Tetragonal Cr2CoPd from first principles

This crystal was built from Fe2CoPd (P4/mmm; itself made from CoFe by substitution) by replacing Fe by Cr.

Method
PBE: plane-wave DFT (GPAW), gave the structure
PET-OMat-S: machine-learned potential, relaxed for itself

Computing times, on virtual CPUs of a shared server
Method | k-points | One run
PBE (GPAW) | 13×13×5 | 97 s on 2 CPUs
PET-OMat-S | n/a | under 1 s on 1 CPU
One run is the wall time to compute the 4-atom cell from scratch, at fixed geometry with those k-points, plus any analysis of its bands, orbitals and charges, which differs between methods.

The density of states is a broadened average over interpolated bands, and can be 20% or more from the value at the Fermi level itself. The properties listed below are for a state without spin. A further run found that under PBE a magnetic state lies lower, so the missing moment comes from the set-up and isn't that functional's prediction. The Fermi velocity is from interpolated bands, which at times puts it 10 to 20% too low.

Structure
The crystal is tetragonal (P4/mmm). Its primitive cell in extended XYZ format, in Å:
4
Lattice="2.5535 0 0 0 2.5535 0 0 0 7.4666" pbc="T T T"
Cr 0 0 5.747
Cr 0 0 1.719
Co 1.277 1.277 0
Pd 1.277 1.277 3.733

Properties
Formation energy (eV/atom): PBE gives 0.132, PET-OMat-S gives 0.121
Volume per atom (Å³): PBE gives 12.17, PET-OMat-S gives 12.15
Bulk modulus (GPa): PET-OMat-S gives 185
Density of states at E_F (states/eV per atom): PBE gives 1.20
Mean Fermi velocity (10⁵ m/s): PBE gives 2.3

It has no band gap in PBE, and the states at the Fermi level are mainly Cr d and Co d.

Stability
At 0 K, PET-OMat-S finds no imaginary vibration in a supercell of 64 atoms. In PBE it is unstable against its elements, as long as it has no moment.